Relaxed structures: Ba2CdWO6

One point defect at a time was put into Ba2CdWO6: O vacancy; Ba vacancy. The perfect cell has 30 atoms. Its lattice was held, and the atoms relaxed.

Ba2CdWO6 (Fm-3m), relaxed in r2SCAN (VASP):
{"group": "Fm-3m", "cell": {"a": 8.382}, "sites": [["Ba", "8c", 0.25, 0.25, 0.25], ["Cd", "4a", 0, 0, 0], ["O", "24e", 0, 0, 0.2702], ["W", "4b", 0, 0, 0.5]]}

A neutral O vacancy in Ba2CdWO6 (Fm-3m), 30-atom cell, relaxed in r2SCAN (VASP) (doubtful: the result may have an error that comes from the set-up or the analysis):
{"group": "Fmm2", "cell": {"a": 8.382, "b": 25.146, "c": 8.382}, "sites": [["Ba", "8b", 0.25, 0.25, 0.419], ["Ba", "16e", 0.2413, 0.0858, 0.4305], ["Cd", "4a", 0, 0, 0.7544], ["Cd", "8c", 0, 0.167, 0.1681], ["O", "4a", 0, 0, 0.3877], ["O", "8c", 0, 0.0756, 0.1427], ["O", "8c", 0, 0.0911, 0.655], ["O", "8c", 0, 0.1667, 0.8967], ["O", "8c", 0, 0.1678, 0.4352], ["O", "8c", 0, 0.2434, 0.6636], ["O", "8d", 0.2225, 0, 0.1315], ["O", "16e", 0.2302, 0.1668, 0.6667], ["W", "4a", 0, 0, 0.1709], ["W", "8c", 0, 0.1667, 0.6694]]}

A neutral O vacancy in Ba2CdWO6 (Fm-3m), 30-atom cell, relaxed in PBEsol (VASP) (doubtful: the result may have an error that comes from the set-up or the analysis):
{"group": "Fmm2", "cell": {"a": 8.334, "b": 25.001, "c": 8.334}, "sites": [["Ba", "8b", 0.25, 0.25, 0.4206], ["Ba", "16e", 0.2406, 0.0858, 0.4333], ["Cd", "4a", 0, 0, 0.758], ["Cd", "8c", 0, 0.1669, 0.1691], ["O", "4a", 0, 0, 0.3863], ["O", "8c", 0, 0.0757, 0.137], ["O", "8c", 0, 0.0905, 0.6548], ["O", "8c", 0, 0.1671, 0.8981], ["O", "8c", 0, 0.1675, 0.4348], ["O", "8c", 0, 0.2436, 0.662], ["O", "8d", 0.2239, 0, 0.1284], ["O", "16e", 0.2311, 0.1667, 0.667], ["W", "4a", 0, 0, 0.1684], ["W", "8c", 0, 0.1666, 0.6704]]}

A neutral Ba vacancy in Ba2CdWO6 (Fm-3m), 30-atom cell, spin-polarized, relaxed in r2SCAN (VASP):
{"group": "I-4m2", "cell": {"a": 5.927, "c": 25.146}, "sites": [["Ba", "2c", 0, 0.5, 0.25], ["Ba", "4f", 0, 0.5, 0.0828], ["Ba", "4f", 0, 0.5, 0.5872], ["Cd", "2b", 0, 0, 0.5], ["Cd", "4e", 0, 0, 0.1689], ["O", "4e", 0, 0, 0.0765], ["O", "4e", 0, 0, 0.2576], ["O", "4e", 0, 0, 0.4118], ["O", "8g", 0.2298, 0.2298, 0], ["O", "16j", 0.2227, 0.2339, 0.3383], ["W", "2a", 0, 0, 0], ["W", "4e", 0, 0, 0.3307]]}

A neutral Ba vacancy in Ba2CdWO6 (Fm-3m), 30-atom cell, spin-polarized, relaxed in PBEsol (VASP):
{"group": "I-4m2", "cell": {"a": 5.893, "c": 25.001}, "sites": [["Ba", "2c", 0, 0.5, 0.25], ["Ba", "4f", 0, 0.5, 0.0833], ["Ba", "4f", 0, 0.5, 0.5875], ["Cd", "2b", 0, 0, 0.5], ["Cd", "4e", 0, 0, 0.1694], ["O", "4e", 0, 0, 0.0769], ["O", "4e", 0, 0, 0.258], ["O", "4e", 0, 0, 0.4125], ["O", "8g", 0.2307, 0.2307, 0], ["O", "16j", 0.2238, 0.2358, 0.3387], ["W", "2a", 0, 0, 0], ["W", "4e", 0, 0, 0.3316]]}
